BaScTe2F (P4/mmm)

BaScTe2F was derived from BaScS2F (P4/mmm) by replacing S by Te.

Method
We optimised the atoms and lattice with plane-wave r2SCAN in our DFT code, keeping the symmetry. We then ran the hybrid HSE06 (VASP) on the result.

Computing times, on virtual CPUs of a shared AMD EPYC server
Method | k-points | One run
r2SCAN (our DFT code) | 5×5×6 | 20 s on 1 CPU
LAK (VASP) | 5×5×6 | not given
mTASK (VASP) | 5×5×6 | not given
r2SCAN0+SOC (our DFT code) | 3×3×4 | 2.9 min on 2 CPUs
HSE06 (VASP) | 3×3×4 | not given
One run is the wall time to compute the 5-atom cell from scratch, at fixed geometry with those k-points, plus any analysis of its bands, orbitals and charges, which differs between methods.

Spin-orbit coupling is left out of the properties listed below, though the crystal holds Te. For the thermal conductivity, force constants were fitted to randomly displaced supercells, with k-meshes of their own, for the phonons' Boltzmann equation with three-phonon, four-phonon and isotope scattering. The crystal is perfect, ordered and at its 0 K volume, and conduction and scattering by electrons are left out. With r2SCAN or PBEsol, half of about 90 measured crystals came within a fifth and nine in ten within a factor of 2, not counting the softest and most anharmonic, for which no value is given. Heat that tunnels between modes is added, by Wigner's formula. A learned potential lacks long-range dipole forces, and is typically 10 to 25% from DFT.

Structure
The crystal is tetragonal (P4/mmm). Its primitive cell in extended XYZ format, in Å:
5
Lattice="5.8149 0 0 0 5.8149 0 0 0 4.2021" pbc="T T T"
F 2.907 2.907 0
Te 0 2.907 2.101
Te 2.907 0 2.101
Sc 2.907 2.907 2.101
Ba 0 0 0

Properties
Property | Method and value
Band gap (eV) | r2SCAN gives 0.50, HSE06 gives 0.90
Formation energy (eV/atom) | r2SCAN gives −2.417
Volume per atom (Å³) | r2SCAN gives 28.42
Mean lattice thermal conductivity at 300 K (W/(m K)) | r2SCAN gives 4.69

In r2SCAN the gap is direct; the valence edge is mainly Te p; the conduction edge is mainly Sc d. r2SCAN0 typically makes a semiconductor's gap 0.7 eV too wide. The hybrid r2SCAN0+SOC in our DFT code disagrees on the band gap, giving 1.72 eV. Local-orbital WC in the program PySCF disagrees on the band gap, giving 0.00 eV.

Stability
At 0 K, r2SCAN finds no imaginary vibration at the zone centre.